Relaxed structures: ThCuPO

Films of ThCuPO were cut with (100) or (101) faces. Each has the bulk's composition, and bare surfaces. The in-plane lattice was held at the bulk's, and all atoms relaxed.

The (100) surface of ThCuPO (P4/nmm), 11.6 Å film, relaxed in r2SCAN:
24
Lattice="3.8929 0 0 0 8.3035 0 0 0 22.6607" pbc="T T F"
O 1.946 4.607 6.344
P 0 1.209 6.484
Th 0 5.709 6.656
Cu 1.946 0.109 6.811
Th 1.946 2.82 8.2
O 0 4.173 8.303
P 1.946 6.885 8.515
Cu 0 0.072 8.565
O 1.946 4.133 10.305
Cu 1.946 0.039 10.382
P 0 1.459 10.377
Th 0 5.514 10.423
Th 1.946 2.789 12.238
P 1.946 6.845 12.284
Cu 0 8.265 12.279
O 0 4.17 12.356
P 0 1.418 14.146
Cu 1.946 8.231 14.096
O 1.946 4.131 14.358
Th 0 5.484 14.461
Cu 0 8.195 15.85
Th 1.946 2.594 16.004
P 1.946 7.095 16.177
O 0 3.697 16.316

The (100) surface of ThCuPO (P4/nmm), 11.6 Å film, relaxed in PBEsol:
24
Lattice="3.8642 0 0 0 8.1593 0 0 0 22.6607" pbc="T T F"
O 1.932 4.48 6.39
P 0 1.173 6.506
Th 0 5.594 6.681
Cu 1.932 0.067 6.797
Th 1.932 2.743 8.241
O 0 4.091 8.34
P 1.932 6.754 8.532
Cu 0 0.04 8.576
O 1.932 4.054 10.312
Cu 1.932 0.036 10.388
P 0 1.433 10.378
Th 0 5.428 10.416
Th 1.932 2.732 12.244
O 0 4.105 12.349
P 1.932 6.727 12.283
Cu 0 8.123 12.273
P 0 1.406 14.129
Cu 1.932 8.119 14.084
O 1.932 4.069 14.32
Th 0 5.416 14.42
Cu 0 8.092 15.864
Th 1.932 2.565 15.98
P 1.932 6.986 16.154
O 0 3.679 16.27

The (101) surface of ThCuPO (P4/nmm), 10.5 Å film, relaxed in r2SCAN:
24
Lattice="9.1706 0 0 0 3.8929 0 0 0 22.9083" pbc="T T F"
P 7.021 0 6.594
O 3.621 0 7.06
Cu 7.993 1.946 7.274
Th 4.928 1.946 7.55
Th 1.668 0 8.29
O 2.816 1.946 8.753
Cu 7.404 0 8.933
P 8.787 1.946 9.423
P 5.334 0 9.998
O 2.06 0 10.543
Cu 6.65 1.946 10.554
Th 3.337 1.946 11.18
Th 9.124 0 11.728
Cu 5.811 0 12.355
O 1.232 1.946 12.365
P 7.128 1.946 12.911
P 3.674 0 13.485
Cu 5.058 1.946 13.975
O 0.476 0 14.155
Th 1.623 1.946 14.619
Th 7.533 0 15.358
Cu 4.469 0 15.634
O 8.841 1.946 15.848
P 5.44 1.946 16.315

The (101) surface of ThCuPO (P4/nmm), 10.5 Å film, relaxed in PBEsol:
24
Lattice="9.0281 0 0 0 3.8642 0 0 0 22.9083" pbc="T T F"
P 6.995 0 6.629
O 3.625 0 7.104
Cu 7.969 1.932 7.293
Th 4.904 1.932 7.616
Th 1.65 0 8.296
O 2.797 1.932 8.77
Cu 7.33 0 8.959
P 8.669 1.932 9.459
P 5.263 0 10.003
O 2.03 0 10.543
Cu 6.551 1.932 10.567
Th 3.289 1.932 11.18
Th 8.979 0 11.729
Cu 5.717 0 12.342
O 1.21 1.932 12.365
P 7.005 1.932 12.905
P 3.599 0 13.449
Cu 4.938 1.932 13.95
O 0.443 0 14.138
Th 1.59 1.932 14.613
Th 7.364 0 15.292
Cu 4.299 0 15.615
O 8.643 1.932 15.804
P 5.273 1.932 16.279
